Trigonal Sc2InY3Al6N12 from first principles

This crystal was derived from InGaAl2N4 (P3m1; itself made from AlN by substitution) by replacing Ga by Y, then replacing 66.7% of the In by Sc in an ordered pattern.

How was it computed?
The geometry is from PBE (GPAW, 850 eV cutoff) under symmetry constraints. Single-point runs followed with the hybrid PBE0 (VASP).

Computing times, on virtual CPUs of a shared server
Method | k-points | One run
PBE (GPAW) | 4×4×2 | 6.8 min on 8 CPUs
SCAN (VASP) | 4×4×2 | not given
PBE0 (VASP) | 2×2×1 | not given
One run is the wall time to compute the 24-atom cell from scratch, at fixed geometry with those k-points, plus any analysis of its bands, orbitals and charges, which differs between methods.

What does the calculation predict?
Method | Band gap (eV) | Formation energy (eV/atom) | Volume per atom (Å³)
PBE | 1.99 | −1.135 | 13.57
PBE0 | 3.84 | n/a | n/a

In PBE the gap is direct in this ordered cell; the valence edge is mainly N p; the conduction edge is mainly N s and Al s.

What is known of its stability?
At 0 K, the machine-learned potential PET-OMAD-S+D3(BJ) finds it unstable against strain. Its PBE energy of mixing from InYAl2N4 and ScYAl2N4 in the P3m1 structure is +3 meV/atom.

Where are the atoms?
{"space_group": "P31m (No. 157)", "abc_angstrom": [5.874, 5.874, 10.899], "angles": [90, 90, 120], "sites": [["N", "1a", 0, 0, 0.4536], ["N", "2b", 0.3333, 0.6667, 0.4444], ["N", "3c", 0, 0.339, 0.1843], ["N", "1a", 0, 0, 0.9598], ["N", "2b", 0.3333, 0.6667, 0.9624], ["N", "3c", 0, 0.3355, 0.6669], ["Al", "3c", 0, 0.3369, 0.4942], ["Al", "3c", 0, 0.3322, 0.0111], ["Y", "1a", 0, 0, 0.7441], ["Y", "2b", 0.3333, 0.6667, 0.7475], ["In", "1a", 0, 0, 0.2531], ["Sc", "2b", 0.3333, 0.6667, 0.2457]]}